Relaxed structures: In4SeS3

In In4SeS3, one Se atom in 4 was replaced by N or Br. All runs used one cell of 32 atoms, in which the atoms and the lattice relaxed.

In4SeS3 (Pm), relaxed in r2SCAN:
{"group": "Pm", "cell": {"a": 4.766, "b": 4.005, "c": 10.744, "beta": 90.5}, "sites": [["In", "1a", 0.1273, 0, 0.8786], ["In", "1a", 0.8965, 0, 0.1189], ["In", "1b", 0.3707, 0.5, 0.3851], ["In", "1b", 0.6235, 0.5, 0.6211], ["S", "1a", 0.0442, 0, 0.3461], ["S", "1a", 0.95, 0, 0.6562], ["S", "1b", 0.4534, 0.5, 0.8424], ["Se", "1b", 0.5345, 0.5, 0.1515]]}

In4SeS3 (Pm), relaxed in r2SCAN+D3(BJ)-ATM:
{"group": "Pm", "cell": {"a": 4.608, "b": 3.995, "c": 10.764, "beta": 90.41}, "sites": [["In", "1a", 0.1271, 0, 0.8785], ["In", "1a", 0.8977, 0, 0.1187], ["In", "1b", 0.369, 0.5, 0.3856], ["In", "1b", 0.6242, 0.5, 0.6207], ["S", "1a", 0.0291, 0, 0.3477], ["S", "1a", 0.9646, 0, 0.6542], ["S", "1b", 0.4678, 0.5, 0.8441], ["Se", "1b", 0.5207, 0.5, 0.1504]]}

N substituting for Se in In4SeS3 (Pm), 1 in 4, relaxed in r2SCAN:
32
Lattice="9.263 0 -0.0048 4.6315 -7.9421 -0.0024 4.6432 0 -10.7238" pbc="T T T"
In 10.007 -7.673 -9.428
In 10.007 -4.241 -9.428
In 14.375 -3.939 -9.436
In 9.743 -0.032 -9.434
Se 16.106 -5.957 -9.12
Se 6.848 -1.952 -9.123
Se 11.48 -2.019 -9.125
N 11.135 -5.957 -8.905
S 13.653 -7.859 -7.035
S 13.653 -4.054 -7.035
S 9.138 -3.969 -6.996
S 4.507 -0.002 -6.993
In 11.881 -5.957 -6.919
In 7.579 -5.957 -6.573
In 7.581 -1.977 -6.594
In 12.212 -1.994 -6.597
In 11.077 -5.957 -4.174
In 6.357 -5.957 -4.057
In 6.382 -1.98 -4.067
In 11.013 -1.991 -4.07
S 9.446 -7.931 -3.711
S 4.807 -3.964 -3.693
S 9.446 -3.982 -3.711
S 9.438 -0.007 -3.695
S 11.759 -5.957 -1.716
S 2.51 -2.004 -1.658
S 7.142 -1.967 -1.66
S 7.102 -5.957 -1.613
In 8.702 -7.939 -1.316
In 13.356 -7.916 -1.252
In 8.702 -3.974 -1.316
In 4.093 -3.997 -1.248

N substituting for Se in In4SeS3 (Pm), 1 in 4, relaxed in PBEsol (doubtful: it relaxed to a cell whose proportions differ from the given one's by over 8%):
32
Lattice="8.5642 0 -0.0046 4.2821 -7.8685 -0.0023 4.2926 0 -10.7917" pbc="T T T"
In 9.306 -7.573 -9.481
In 9.306 -4.23 -9.481
In 13.158 -3.93 -9.469
In 8.876 -0.004 -9.466
Se 14.985 -5.901 -9.236
Se 6.451 -1.968 -9.247
Se 10.733 -1.966 -9.249
N 10.559 -5.901 -9.012
S 8.582 -7.856 -7.009
S 12.777 -7.821 -6.993
S 12.777 -3.982 -6.993
S 8.582 -3.946 -7.009
In 11.002 -5.901 -6.926
In 6.947 -1.978 -6.67
In 11.229 -1.956 -6.672
In 6.944 -5.901 -6.65
In 10.321 -5.901 -4.167
In 5.899 -5.901 -4.084
In 5.937 -1.983 -4.08
In 10.219 -1.952 -4.082
S 8.602 -7.866 -3.816
S 12.836 -7.865 -3.753
S 8.602 -3.937 -3.816
S 4.272 -3.938 -3.749
S 6.448 -5.901 -1.615
S 10.691 -5.901 -1.641
S 2.167 -1.967 -1.607
S 6.449 -1.967 -1.609
In 8.115 -7.851 -1.363
In 8.115 -3.952 -1.363
In 12.373 -7.854 -1.241
In 3.809 -3.949 -1.236

N substituting for Se in In4SeS3 (Pm), 1 in 4, relaxed in r2SCAN+D3(BJ)-ATM:
32
Lattice="8.875 0 -0.0056 4.4375 -7.9084 -0.0028 4.4496 0 -10.7833" pbc="T T T"
In 9.625 -7.62 -9.483
In 9.625 -4.242 -9.483
In 13.714 -3.928 -9.479
In 9.276 -0.027 -9.476
Se 15.475 -5.931 -9.191
Se 6.627 -1.958 -9.195
Se 11.065 -1.996 -9.198
N 10.815 -5.931 -8.989
S 8.824 -7.901 -7.029
S 13.162 -7.844 -7.037
S 8.824 -3.961 -7.029
S 13.162 -4.019 -7.037
In 11.387 -5.931 -6.943
In 7.232 -5.931 -6.623
In 7.242 -1.979 -6.641
In 11.679 -1.975 -6.643
In 10.657 -5.931 -4.188
In 6.094 -5.931 -4.086
In 6.124 -1.984 -4.089
In 10.562 -1.97 -4.092
S 8.986 -7.9 -3.764
S 8.986 -3.963 -3.764
S 4.514 -3.953 -3.722
S 8.952 -0.001 -3.725
S 11.172 -5.931 -1.689
S 6.743 -5.931 -1.625
S 2.325 -1.984 -1.645
S 6.762 -1.97 -1.648
In 8.366 -7.898 -1.339
In 8.366 -3.965 -1.339
In 12.799 -7.889 -1.245
In 3.924 -3.974 -1.239

Br substituting for Se in In4SeS3 (Pm), 1 in 4, relaxed in r2SCAN:
32
Lattice="9.22 0 0.0233 4.61 -8.0178 0.0117 4.5934 0 -10.9381" pbc="T T T"
In 14.326 -8.009 -9.632
In 14.326 -4.017 -9.632
In 9.342 -3.782 -9.584
In 4.732 -0.227 -9.595
Se 6.827 -1.994 -9.263
Se 11.437 -2.015 -9.252
Br 11.26 -6.013 -9.186
Se 16.094 -6.013 -9.238
S 13.703 -8.002 -7.143
S 13.703 -4.024 -7.143
S 4.507 -0.012 -7.051
S 9.117 -3.996 -7.04
In 7.553 -6.013 -6.685
In 7.52 -1.991 -6.688
In 12.129 -2.017 -6.676
In 12.231 -6.013 -6.566
In 6.39 -6.013 -4.137
In 10.918 -6.013 -4.086
In 6.356 -2.002 -4.136
In 10.966 -2.007 -4.125
S 4.786 -4.019 -3.871
S 14.006 -8.008 -3.848
S 9.372 -4.004 -3.767
S 4.762 -0.005 -3.779
S 7.05 -6.013 -1.691
S 11.707 -6.013 -1.7
S 2.467 -2.003 -1.728
S 7.077 -2.006 -1.717
In 13.326 -8.012 -1.403
In 4.106 -4.014 -1.426
In 8.643 -8.015 -1.325
In 8.643 -4.012 -1.325

Br substituting for Se in In4SeS3 (Pm), 1 in 4, relaxed in PBEsol (doubtful: it relaxed to a cell whose proportions differ from the given one's by over 8%):
32
Lattice="8.4926 0 0.0108 4.2463 -7.9979 0.0054 4.2461 0 -11.0202" pbc="T T T"
In 13.087 -3.966 -9.695
In 8.548 -3.874 -9.672
In 4.302 -0.125 -9.677
In 8.841 -0.033 -9.7
Br 10.574 -5.998 -9.387
Se 14.916 -5.998 -9.385
Se 6.397 -1.956 -9.387
Se 10.644 -2.043 -9.382
S 12.767 -7.982 -7.151
S 12.767 -4.015 -7.151
S 8.549 -4 -7.118
S 4.303 0.001 -7.123
In 6.91 -5.998 -6.773
In 6.892 -1.991 -6.76
In 11.138 -2.008 -6.755
In 11.196 -5.998 -6.647
In 5.939 -5.998 -4.163
In 10.138 -5.998 -4.071
In 5.933 -2 -4.14
In 10.179 -1.999 -4.134
S 12.774 -7.995 -3.918
S 4.281 -4.002 -3.929
S 8.519 -3.995 -3.874
S 4.272 -0.004 -3.879
S 6.367 -5.998 -1.666
S 2.149 -2.002 -1.655
S 10.663 -5.998 -1.61
S 6.395 -1.997 -1.65
In 8.045 -7.996 -1.378
In 12.361 -7.992 -1.424
In 3.869 -4.005 -1.435
In 8.045 -4.001 -1.378

Br substituting for Se in In4SeS3 (Pm), 1 in 4, relaxed in r2SCAN+D3(BJ)-ATM:
32
Lattice="8.8114 0 0.0092 4.4057 -8.0093 0.0046 4.4069 0 -11.0197" pbc="T T T"
In 13.644 -3.999 -9.71
In 8.893 -3.832 -9.668
In 4.487 -0.173 -9.673
In 9.239 -0.006 -9.714
Br 10.879 -6.007 -9.304
Se 15.443 -6.007 -9.334
Se 6.584 -1.977 -9.342
Se 10.99 -2.028 -9.337
S 13.176 -7.994 -7.184
S 13.176 -4.02 -7.184
S 8.797 -3.996 -7.109
S 4.391 -0.009 -7.113
In 7.218 -6.007 -6.745
In 7.185 -1.991 -6.745
In 11.591 -2.014 -6.74
In 11.685 -6.007 -6.621
In 6.13 -6.007 -4.178
In 6.107 -2.001 -4.17
In 10.513 -2.004 -4.165
In 10.466 -6.007 -4.113
S 13.325 -8.003 -3.911
S 4.513 -4.011 -3.92
S 8.899 -4.001 -3.838
S 4.494 -0.004 -3.843
S 6.67 -6.007 -1.705
S 11.136 -6.007 -1.695
S 2.293 -2.004 -1.721
S 6.699 -2.001 -1.716
In 8.297 -8.008 -1.363
In 12.789 -8.006 -1.432
In 3.978 -4.008 -1.441
In 8.297 -4.006 -1.363
